Hexagonal YNi2In from first principles

The starting structure is a calculated one from the Alexandria database (agm002167481).

Method
r2SCAN: meta-GGA DFT (our DFT code), gave the structure
HSE06: hybrid DFT (our DFT code), at the r2SCAN geometry
PBEsol: plane-wave DFT (our DFT code), relaxed for itself
MACE-MPA-0: machine-learned potential, relaxed for itself

Computing times, on virtual CPUs of a shared AMD EPYC server
Method | k-points | One run
r2SCAN (our DFT code) | 11×11×5 | 59 s on 1 CPU
r2SCAN (VASP) | 11×11×5 | not given
PBEsol (our DFT code) | 11×11×5 | 41 s on 1 CPU
rMS-RPBEl (VASP) | 11×11×5 | not given
r2SCAN+rVV10 (our DFT code) | 11×11×5 | 38 s on 1 CPU
HSE06 (our DFT code) | 10×10×5 | 54 s on 12 CPUs
HSE12s (our DFT code) | 10×10×5 | 54 s on 12 CPUs
MACE-MPA-0 | n/a | under 1 s on 1 CPU
One run is the wall time to compute the 8-atom cell from scratch, at fixed geometry with those k-points, plus any analysis of its bands, orbitals and charges, which differs between methods.

The properties listed below are for a state with no moment on Ni. HSE06 tends to make a metal's bands too wide and its moments too large, so a GGA is often nearer to measurement. The density of states is a broadened average over interpolated bands, and can be 20% or more from the value at the Fermi level itself. The k-mesh alone can make changes of about 3% in the density of states, so its trend here is hardly resolved.

Structure
data_YNi2In
_symmetry_space_group_name_H-M 'P63/mmc'
_symmetry_Int_Tables_number 194
_cell_length_a 4.366
_cell_length_b 4.366
_cell_length_c 8.537
_cell_angle_alpha 90
_cell_angle_beta 90
_cell_angle_gamma 120
loop_
_atom_site_label
_atom_site_fract_x
_atom_site_fract_y
_atom_site_fract_z
Ni1 0.6667 0.3333 0.0798
Y1 0.3333 0.6667 0.25
In1 0 0 0

Properties
Property | r2SCAN | HSE06 | PBEsol | MACE-MPA-0
Formation energy (eV/atom) | −0.406 | n/a | −0.414 | −0.390
Volume per atom (Å³) | 17.61 | n/a | 17.13 | 18.30
Bulk modulus (GPa) | n/a | n/a | 107 | 75
Density of states at E_F (states/eV per atom) | 0.67 | 0.49 | 0.70 | n/a
Shear modulus (GPa) | n/a | n/a | 40 | 35
Debye temperature from elasticity (K) | n/a | n/a | 293 | 276
Highest phonon at Γ (cm⁻¹) | n/a | n/a | 210 | 193

It has no band gap in r2SCAN. It has none in HSE06 or HSE12s either.

Stability
At 0 K, PBEsol finds no imaginary vibration at the zone centre.